Relaxed structures: ScIn2CrO6

In ScIn2CrO6, one Cr atom in 4 was replaced by Mg, Mn or Sn. All runs used one cell of 40 atoms, in which the atoms and the lattice relaxed.

ScIn2CrO6 (R3), spin-polarized, relaxed in r2SCAN+rVV10:
{"group": "R3", "cell": {"a": 5.32, "c": 14.1}, "sites": [["Cr", "3a", 0, 0, 0.5074], ["In", "3a", 0, 0, 0.2134], ["In", "3a", 0, 0, 0.7191], ["O", "9b", 0.0108, 0.6316, 0.7695], ["O", "9b", 0.0223, 0.302, 0.5992], ["Sc", "3a", 0, 0, 0.0001]]}

Mg substituting for Cr in ScIn2CrO6 (R3), 1 in 4, spin-polarized, relaxed in r2SCAN:
{"group": "R3", "cell": {"a": 10.66, "c": 14.179}, "sites": [["Cr", "9b", 0.0017, 0.5007, 0.5071], ["In", "3a", 0, 0, 0.2137], ["In", "3a", 0, 0, 0.7131], ["In", "9b", 0.0039, 0.5022, 0.2128], ["In", "9b", 0.1655, 0.3334, 0.0529], ["Mg", "3a", 0, 0, 0.502], ["O", "9b", 0.0208, 0.6705, 0.4379], ["O", "9b", 0.0249, 0.1799, 0.4344], ["O", "9b", 0.0274, 0.3437, 0.9313], ["O", "9b", 0.0277, 0.8443, 0.9321], ["O", "9b", 0.1486, 0.4809, 0.4383], ["O", "9b", 0.155, 0.1442, 0.6035], ["O", "9b", 0.1559, 0.6836, 0.9318], ["O", "9b", 0.1637, 0.0216, 0.1032], ["Sc", "3a", 0, 0, 0.9985], ["Sc", "9b", 0.0004, 0.4998, 0]]}

Mg substituting for Cr in ScIn2CrO6 (R3), 1 in 4, spin-polarized, relaxed in PBEsol:
{"group": "R3", "cell": {"a": 10.642, "c": 14.12}, "sites": [["Cr", "9b", 0.0013, 0.501, 0.5073], ["In", "3a", 0, 0, 0.2142], ["In", "3a", 0, 0, 0.7146], ["In", "9b", 0.0005, 0.499, 0.7204], ["In", "9b", 0.0035, 0.5016, 0.2137], ["Mg", "3a", 0, 0, 0.5025], ["O", "9b", 0.0215, 0.6696, 0.438], ["O", "9b", 0.0255, 0.1799, 0.4341], ["O", "9b", 0.0287, 0.8456, 0.9316], ["O", "9b", 0.0293, 0.3454, 0.9303], ["O", "9b", 0.1467, 0.4796, 0.4379], ["O", "9b", 0.1547, 0.6833, 0.9313], ["O", "9b", 0.1552, 0.144, 0.6038], ["O", "9b", 0.1645, 0.0235, 0.1025], ["Sc", "3a", 0, 0, 0.9987], ["Sc", "9b", 0.0004, 0.4994, 0.0002]]}

Mg substituting for Cr in ScIn2CrO6 (R3), 1 in 4, spin-polarized, relaxed in r2SCAN+rVV10:
{"group": "R3", "cell": {"a": 10.64, "c": 14.112}, "sites": [["Cr", "9b", 0.0016, 0.5008, 0.507], ["In", "3a", 0, 0, 0.2143], ["In", "3a", 0, 0, 0.7135], ["In", "9b", 0.0039, 0.5021, 0.2133], ["In", "9b", 0.1656, 0.3335, 0.0534], ["Mg", "3a", 0, 0, 0.502], ["O", "9b", 0.0211, 0.6705, 0.4376], ["O", "9b", 0.025, 0.1796, 0.4344], ["O", "9b", 0.0277, 0.3439, 0.9312], ["O", "9b", 0.0278, 0.8444, 0.932], ["O", "9b", 0.1483, 0.4806, 0.4381], ["O", "9b", 0.1549, 0.1439, 0.6033], ["O", "9b", 0.1557, 0.6836, 0.9317], ["O", "9b", 0.1637, 0.0218, 0.103], ["Sc", "3a", 0, 0, 0.9986], ["Sc", "9b", 0.0003, 0.4997, 0]]}

Mn substituting for Cr in ScIn2CrO6 (R3), 1 in 4, spin-polarized, relaxed in r2SCAN:
40
Lattice="-5.3282 3.069 -4.706 5.3836 3.0808 -4.7611 0.0175 -6.128 -4.7192" pbc="T T T"
O 1.002 -1.753 -10.91
O -1.937 0.07 -10.899
O 1.07 1.707 -10.938
In 0.071 0.015 -10.182
Sc 5.387 -3.044 -9.473
Sc 0.025 -3.047 -9.429
Sc -2.618 1.54 -9.443
O 1.671 0.08 -8.626
O -3.514 -3.297 -8.471
O 1.84 -3.304 -8.503
O 4.704 -1.366 -8.526
O -3.765 0.124 -8.489
O -0.809 1.296 -8.481
O 2.01 3.228 -8.485
O -1.082 4.724 -8.488
O -0.641 -1.358 -8.444
In 2.723 -1.51 -7.773
In -2.656 -1.509 -7.713
In 0.037 3.088 -7.74
Mn 0.032 0.009 -7.158
O 0.984 -4.793 -6.183
O -1.953 -2.997 -6.201
O 1.078 -1.349 -6.201
O -1.804 -0.193 -6.155
O 3.662 -0.189 -6.208
O 0.7 1.543 -6.192
O -4.667 1.597 -6.158
O -1.598 3.24 -6.165
O 3.749 3.24 -6.205
In 0.018 -3.048 -5.456
In 2.706 1.549 -5.469
In -2.679 1.559 -5.434
Sc -2.659 -1.511 -4.713
O -0.841 -1.758 -3.774
O 2.008 0.146 -3.773
O -1.109 1.643 -3.759
In 0.021 0.013 -3.01
Cr -0.001 -3.059 -2.468
Cr 2.689 1.542 -2.477
Cr -2.67 1.534 -2.449

Mn substituting for Cr in ScIn2CrO6 (R3), 1 in 4, spin-polarized, relaxed in PBEsol:
40
Lattice="-5.3145 3.0598 -4.6793 5.3748 3.0761 -4.7367 0.016 -6.1163 -4.6952" pbc="T T T"
O 1.02 -1.761 -10.85
O 1.069 1.719 -10.875
O -1.947 0.058 -10.836
In 0.074 0.011 -10.147
Sc 0.026 -3.042 -9.384
Sc 5.375 -3.037 -9.428
Sc -2.608 1.535 -9.396
O 1.667 0.087 -8.582
O 4.712 -1.364 -8.473
O -3.515 -3.304 -8.417
O 1.829 -3.309 -8.448
O -0.627 -1.362 -8.396
O -3.763 0.136 -8.435
O -0.812 1.277 -8.423
O 2.022 3.219 -8.428
O -1.082 4.726 -8.432
In -2.649 -1.508 -7.687
In 2.721 -1.508 -7.748
In 0.04 3.079 -7.712
Mn 0.034 0.006 -7.121
O -1.962 -3 -6.167
O 1.076 -1.327 -6.166
O 3.672 -0.198 -6.172
O 0.689 1.532 -6.151
O 3.744 3.254 -6.166
O 0.998 -4.793 -6.146
O -1.789 -0.201 -6.12
O -4.672 1.582 -6.119
O -1.592 3.249 -6.128
In 2.704 1.547 -5.457
In 0.019 -3.042 -5.446
In -2.673 1.556 -5.421
Sc -2.654 -1.507 -4.69
O -0.846 -1.766 -3.746
O 2.02 0.144 -3.744
O -1.112 1.651 -3.73
In 0.023 0.013 -3.008
Cr -0.001 -3.053 -2.459
Cr 2.685 1.541 -2.467
Cr -2.663 1.531 -2.438

Mn substituting for Cr in ScIn2CrO6 (R3), 1 in 4, spin-polarized, relaxed in r2SCAN+rVV10:
40
Lattice="-5.3169 3.0596 -4.6829 5.3739 3.0758 -4.7366 0.0144 -6.1205 -4.7001" pbc="T T T"
O 1.002 -1.756 -10.859
O 1.067 1.7 -10.883
O -1.939 0.064 -10.844
In 0.069 0.007 -10.141
Sc 0.024 -3.048 -9.387
Sc 5.375 -3.041 -9.43
Sc -2.612 1.533 -9.396
O 1.665 0.076 -8.583
O 1.834 -3.302 -8.461
O 4.696 -1.366 -8.485
O -3.51 -3.298 -8.433
O -0.642 -1.364 -8.411
O -3.761 0.122 -8.449
O -0.807 1.282 -8.43
O 2.009 3.219 -8.443
O -1.08 4.714 -8.443
In -2.651 -1.512 -7.688
In 2.718 -1.512 -7.744
In 0.039 3.079 -7.708
Mn 0.032 0.006 -7.123
O 0.98 -4.789 -6.153
O -1.953 -2.997 -6.173
O 1.071 -1.341 -6.172
O 3.657 -0.194 -6.173
O 0.7 1.543 -6.157
O 3.744 3.237 -6.171
O -1.801 -0.2 -6.129
O -4.66 1.589 -6.126
O -1.593 3.232 -6.135
In 0.016 -3.044 -5.438
In 2.703 1.547 -5.447
In -2.673 1.552 -5.415
Sc -2.657 -1.512 -4.694
O -0.843 -1.759 -3.756
O 2.007 0.144 -3.752
O -1.108 1.638 -3.741
In 0.021 0.01 -3.003
Cr -0.002 -3.055 -2.456
Cr 2.684 1.541 -2.461
Cr -2.664 1.53 -2.436

Sn substituting for Cr in ScIn2CrO6 (R3), 1 in 4, spin-polarized, relaxed in r2SCAN:
{"group": "R3", "cell": {"a": 10.753, "c": 14.238}, "sites": [["Cr", "9b", 0.1673, 0.8325, 0.8404], ["In", "3a", 0, 0, 0.2128], ["In", "3a", 0, 0, 0.7258], ["In", "9b", 0.0051, 0.5037, 0.7175], ["In", "9b", 0.1697, 0.341, 0.5474], ["O", "9b", 0.0216, 0.1774, 0.4358], ["O", "9b", 0.0238, 0.6733, 0.4369], ["O", "9b", 0.0275, 0.3466, 0.9316], ["O", "9b", 0.0303, 0.849, 0.9316], ["O", "9b", 0.1473, 0.4759, 0.4362], ["O", "9b", 0.1504, 0.1455, 0.6019], ["O", "9b", 0.1547, 0.6814, 0.9328], ["O", "9b", 0.1615, 0.0206, 0.1021], ["Sc", "3a", 0, 0, 0.0011], ["Sc", "9b", 0.1668, 0.8326, 0.3325], ["Sn", "3a", 0, 0, 0.5041]]}

Sn substituting for Cr in ScIn2CrO6 (R3), 1 in 4, spin-polarized, relaxed in PBEsol:
{"group": "R3", "cell": {"a": 10.732, "c": 14.174}, "sites": [["Cr", "9b", 0.1671, 0.8323, 0.8405], ["In", "3a", 0, 0, 0.2134], ["In", "3a", 0, 0, 0.7276], ["In", "9b", 0.0058, 0.5042, 0.7185], ["In", "9b", 0.1697, 0.3415, 0.5482], ["O", "9b", 0.0223, 0.1781, 0.4354], ["O", "9b", 0.0248, 0.6725, 0.4368], ["O", "9b", 0.0291, 0.3483, 0.9308], ["O", "9b", 0.0317, 0.8507, 0.9308], ["O", "9b", 0.1452, 0.475, 0.4359], ["O", "9b", 0.1508, 0.1459, 0.6026], ["O", "9b", 0.1533, 0.6812, 0.9321], ["O", "9b", 0.1627, 0.0231, 0.1015], ["Sc", "3a", 0, 0, 0.0013], ["Sc", "9b", 0.1668, 0.8328, 0.3327], ["Sn", "3a", 0, 0, 0.5043]]}

Sn substituting for Cr in ScIn2CrO6 (R3), 1 in 4, spin-polarized, relaxed in r2SCAN+rVV10:
{"group": "R3", "cell": {"a": 10.733, "c": 14.165}, "sites": [["Cr", "9b", 0.1672, 0.8324, 0.8402], ["In", "3a", 0, 0, 0.2133], ["In", "3a", 0, 0, 0.7264], ["In", "9b", 0.0052, 0.5037, 0.7179], ["In", "9b", 0.1697, 0.341, 0.548], ["O", "9b", 0.0218, 0.1775, 0.4357], ["O", "9b", 0.024, 0.6733, 0.4368], ["O", "9b", 0.0278, 0.347, 0.9315], ["O", "9b", 0.0306, 0.8493, 0.9314], ["O", "9b", 0.1469, 0.4755, 0.4359], ["O", "9b", 0.1502, 0.1455, 0.602], ["O", "9b", 0.1545, 0.6815, 0.9327], ["O", "9b", 0.1616, 0.021, 0.1018], ["Sc", "3a", 0, 0, 0.001], ["Sc", "9b", 0.1668, 0.8325, 0.3325], ["Sn", "3a", 0, 0, 0.5039]]}
